Crystal record: NbWV2S5Te3 (Pm)

This crystal was derived from W2V2S5Te3 (Pm; itself made from WS2 by substitution) by replacing 50% of the W by Nb in an ordered pattern.

How was it computed?
Structure relaxed by r2SCAN+D3(BJ) in the program VASP. Also run on that structure: the hybrid HSE06+D3(BJ) (VASP). Relaxed separately: rev-vdW-DF2 (VASP).

Computing times, on virtual CPUs of a shared Intel Xeon server
Method | k-points | One run
r2SCAN+D3(BJ) (VASP) | 6×9×2 | not given
rev-vdW-DF2 (VASP) | 6×9×2 | not given
r2SCAN (GPAW) | 6×9×2 | 15 min on 8 CPUs
SCAN+rVV10 (VASP) | 6×9×2 | not given
HSE06+D3(BJ) (VASP) | 3×5×1 | not given
PBEsol+DMFT (w2dynamics) | 10×6×4 | not given
One run is the wall time to compute the 12-atom cell from scratch, at fixed geometry with those k-points, plus any analysis of its bands, orbitals and charges, which differs between methods. DMFT's k-points and times are for primitive cells, which can have fewer atoms, and one run covers its bands and all the iterations of its loop.

r2SCAN+D3(BJ) tends to overstate a metal's moments. The formation energy's elemental references include the S8 molecule. Optical values are for the mean permittivity over polarisations, from direct transitions, broadened by 0.1 eV or more, and lack excitons, local fields and phonons. They have a k-mesh of their own (8×12×4), which can leave them a few per cent off. Free electrons have Gaussian fillings of 0.2 eV here, and an assumed damping of 0.1 eV. In tests on known metals, the reflectance of orange or red light was typically 5 points off, but up to 30 in coloured ones such as copper and gold. Where d or f shells are partly filled, semilocal DFT can put their empty levels several eV too low, or make an insulator a metal, and the spectrum is then far off. The spins were started parallel, and another order may lie lower. A review of the runs doubts the spin moment per atom from HSE06+D3(BJ) (VASP), as the run may have ended in a false, metastable or unconverged electronic or spin state.

Where are the atoms?
The crystal is monoclinic (Pm). Its primitive cell in fractional coordinates:
a, b, c = 5.793, 3.323, 13.407 Å; α, β, γ = 90°, 92.8°, 90°
S 0.3564 0 0.641
S 0.1398 0.5 0.3697
S 0.6338 0 0.1509
S 0.8665 0.5 0.848
S 0.6571 0 0.3735
V 0.7985 0.5 0.2619
V 0.703 0 0.7448
Te 0.1112 0.5 0.1157
Te 0.3824 0 0.8875
Te 0.8468 0.5 0.599
Nb 0.3141 0 0.2632
W 0.1904 0.5 0.7449

What does the calculation predict?
Formation energy (eV/atom): r2SCAN+D3(BJ) gives −0.794, rev-vdW-DF2 gives −0.742
Spin moment per atom (μB): r2SCAN+D3(BJ) gives 0.24, HSE06+D3(BJ) gives 0.16, rev-vdW-DF2 gives 0.11
Volume per atom (Å³): r2SCAN+D3(BJ) gives 21.48, rev-vdW-DF2 gives 21.02
Reflectance at 589 nm (%): r2SCAN+D3(BJ) gives 40.1, rev-vdW-DF2 gives 41.3

It has no band gap in r2SCAN+D3(BJ). r2SCAN-L in the program VASP has no result, as it failed a test of convergence. Dynamical mean-field theory (PBEsol+DMFT in w2dynamics; U = 3 eV and J = 0.48 eV on Nb d; U = 4.9 eV and J = 0.64 eV on V d; a static U of 3 eV on S p and 2 eV on Te p) describes the paramagnet at 600 K. Such results depend on U and J, and some true Mott insulators stay metals. The paramagnet is a metal whose quasiparticles are damped, so its mass enhancement is rough. It has a mass enhancement of 1.4 and unscreened d moments of up to 0.8 μB.